YSc3Pt4Sb4 (P-43m)

This crystal was derived from YPtSb (F-43m) by replacing 75% of the Y by Sc in an ordered pattern.

How was it computed?
Structure relaxed by PBEsol in the program VASP. Also run on that structure: the hybrid PBEsol0 (VASP).

Computing times, on virtual CPUs of a shared Intel Xeon server
Method | k-points | One run
PBEsol (VASP) | 4×4×4 | 1.8 min on 1 CPU
PBEsol0 (VASP) | 2×2×2 | 7.3 min on 2 CPUs
One run is the wall time to compute the 12-atom cell from scratch, at fixed geometry with those k-points, plus any analysis of its bands, orbitals and charges, which differs between methods.

Spin-orbit coupling is left out of the properties listed below, though the crystal holds Pt and Sb. The thermal expansion is from quasi-harmonic theory to first order, for the perfect crystal. Against 85 measured crystals, PBEsol's mean coefficient was typically 8% off in insulators and 12% in metals, mostly too low, and one time in ten a quarter off or more. The phonons were computed in supercells, with k-meshes of their own. The learned potential's expansion is only a rough guide: typically 10% off PBEsol's, and at times a third or more.

Where are the atoms?
The crystal is cubic (P-43m). Its primitive cell in fractional coordinates:
a, b, c = 6.369, 6.369, 6.369 Å; α, β, γ = 90°, 90°, 90°
Sc 0.5 0.5 0.5
Sc 0.5 0 0
Sc 0 0.5 0
Y 0 0 0.5
Sb 0 0 0
Sb 0 0.5 0.5
Sb 0.5 0 0.5
Sb 0.5 0.5 0
Pt 0.2554 0.2554 0.2446
Pt 0.2554 0.7446 0.7554
Pt 0.7446 0.2554 0.7554
Pt 0.7446 0.7446 0.2446

What does the calculation predict?
Property | Method and value
Band gap (eV) | PBEsol gives 0.65, PBEsol0 gives 1.67
Formation energy (eV/atom) | PBEsol gives −1.193
Volume per atom (Å³) | PBEsol gives 21.53
Mean linear thermal expansion coefficient at 300 K (10⁻⁶/K) | PBEsol gives 8.88

In PBEsol the gap is direct in this ordered cell; the valence edge is mainly Sc d and Pt p; the conduction edge is mainly Pt d and Sc d.

What is known of its stability?
At 0 K, PBEsol finds no imaginary vibration at the zone centre. Its PBEsol energy of mixing from YPtSb and ScPtSb in the F-43m structure is +9 meV/atom.